Relaxed structures: Pt3NiO8

Sheets with different numbers of (0001) layers were taken from layered Pt3NiO8, stacked as in the bulk. Each sheet stands free in vacuum, and its atoms and in-plane lattice relaxed.

Pt3NiO8 (R-3m), relaxed in rVV10:
{"group": "R-3m", "cell": {"a": 6.212, "c": 12.802}, "sites": [["Ni", "3a", 0, 0, 0], ["O", "6c", 0, 0, 0.2562], ["O", "18h", 0.015, 0.5075, 0.7399], ["Pt", "9e", 0, 0.5, 0]]}

A sheet of Pt3NiO8 (R-3m), 1 layer, relaxed in r2SCAN+rVV10:
12
Lattice="6.0492 0 0 -3.0246 5.2387 0 0 0 14.9737" pbc="T T F"
O 0 3.492 6.494
O 1.436 0.829 6.552
O 4.613 0.829 6.552
O 3.025 3.581 6.552
Ni 0 0 7.487
Pt 3.025 0 7.487
Pt -1.512 2.619 7.487
Pt 1.512 2.619 7.487
O 0 1.658 8.421
O -1.589 4.41 8.421
O 1.589 4.41 8.421
O 3.025 1.746 8.479

A sheet of Pt3NiO8 (R-3m), 1 layer, relaxed in rVV10:
12
Lattice="6.1915 0 0 -3.0957 5.362 0 0 0 14.9737" pbc="T T F"
O 1.475 0.852 6.543
O 4.716 0.852 6.543
O 0 3.575 6.486
O 3.096 3.659 6.543
Ni 0 0 7.487
Pt 3.096 0 7.487
Pt -1.548 2.681 7.487
Pt 1.548 2.681 7.487
O 0 1.703 8.431
O -1.621 4.51 8.431
O 1.621 4.51 8.431
O 3.096 1.787 8.488

A sheet of Pt3NiO8 (R-3m), 2 layers, relaxed in r2SCAN+rVV10:
24
Lattice="6.0581 0 0 -3.029 5.2464 0 0 0 19.2409" pbc="T T F"
O 1.437 0.83 6.543
O 4.621 0.83 6.543
O 0 3.498 6.485
O 3.029 3.587 6.543
Ni 0 0 7.479
Pt 3.029 0 7.474
Pt -1.514 2.623 7.474
Pt 1.514 2.623 7.474
O 0 1.664 8.406
O -1.588 4.414 8.406
O 1.588 4.414 8.406
O 3.029 1.749 8.456
O 0 0 10.785
O 3.029 0.085 10.835
O 1.588 2.581 10.835
O 4.47 2.581 10.835
Pt 0 1.749 11.767
Ni 3.029 1.749 11.762
Pt -1.514 4.372 11.767
Pt 1.514 4.372 11.767
O 1.592 0.919 12.698
O 4.466 0.919 12.698
O 3.029 3.408 12.698
O 0 3.498 12.756

A sheet of Pt3NiO8 (R-3m), 2 layers, relaxed in rVV10:
24
Lattice="6.2003 0 0 -3.1001 5.3696 0 0 0 19.2409" pbc="T T F"
O 1.477 0.853 6.527
O 4.723 0.853 6.527
O 0 3.58 6.47
O 3.1 3.664 6.527
Ni 0 0 7.473
Pt 3.1 0 7.469
Pt -1.55 2.685 7.469
Pt 1.55 2.685 7.469
O 0 1.709 8.41
O -1.62 4.515 8.41
O 1.62 4.515 8.41
O 3.1 1.79 8.46
O 0 0 10.781
O 3.1 0.08 10.831
O 1.62 2.645 10.831
O 4.58 2.645 10.831
Pt 0 1.79 11.772
Ni 3.1 1.79 11.768
Pt -1.55 4.475 11.772
Pt 1.55 4.475 11.772
O 1.623 0.937 12.714
O 4.577 0.937 12.714
O 3.1 3.495 12.714
O 0 3.58 12.771
